RhSb3Se4S4 (C2/m)

This crystal was derived from RhSb3S8 (R-3m) by replacing 50% of the S by Se in an ordered pattern.

We optimised the atoms and lattice with plane-wave r2SCAN+D3(BJ) in VASP, keeping the symmetry. We then ran the hybrid HSE06+D3(BJ) (VASP) on the result.

Computing times, on virtual CPUs of a shared Intel Xeon server
Method | k-points | One run
r2SCAN+D3(BJ) (VASP) | 5×5×5 | not given
r2SCAN+D3(BJ) (GPAW) | 5×5×5 | 7.6 min on 8 CPUs
rMS-RPBEl (VASP) | 5×5×5 | not given
LAK (VASP) | 5×5×5 | not given
HSE06+D3(BJ) (VASP) | 6×6×6 | not given
One run is the wall time to compute the 12-atom cell from scratch, at fixed geometry with those k-points, plus any analysis of its bands, orbitals and charges, which differs between methods. HSE06+D3(BJ) (VASP) takes its exact exchange from every second k-point along each axis.

The formation energy's elemental references include the S8 molecule. HSE06+D3(BJ) tends to make a metal's bands too wide and its moments too large, so a GGA is often nearer to measurement. The density of states is a broadened average over interpolated bands, and can be 20% or more from the value at the Fermi level itself.

data_RhSb3Se4S4
_symmetry_space_group_name_H-M 'C2/m'
_symmetry_Int_Tables_number 12
_cell_length_a 12.572
_cell_length_b 7.373
_cell_length_c 7.389
_cell_angle_alpha 90
_cell_angle_beta 124.87
_cell_angle_gamma 90
loop_
_atom_site_label
_atom_site_fract_x
_atom_site_fract_y
_atom_site_fract_z
Se1 0.2346 0 0.7561
S1 0.4992 0.2691 0.2281
Se2 0.2446 0 0.2268
Rh1 0 0 0
Sb1 0 0.5 0
Sb2 0.25 0.25 0.5

Method | Formation energy (eV/atom) | Volume per atom (Å³) | Density of states within 0.4 eV of E_F (states/eV per atom)
r2SCAN+D3(BJ) | −0.324 | 23.41 | 0.38
HSE06+D3(BJ) | n/a | n/a | 0.31

It has no band gap in r2SCAN+D3(BJ), and the states at the Fermi level are mainly S p, Se p and Sb s. It has none in HSE06+D3(BJ) either.

Its r2SCAN+D3(BJ) energy of mixing from RhSb3S8 and RhSb3Se8 in the R-3m structure is +5 meV/atom.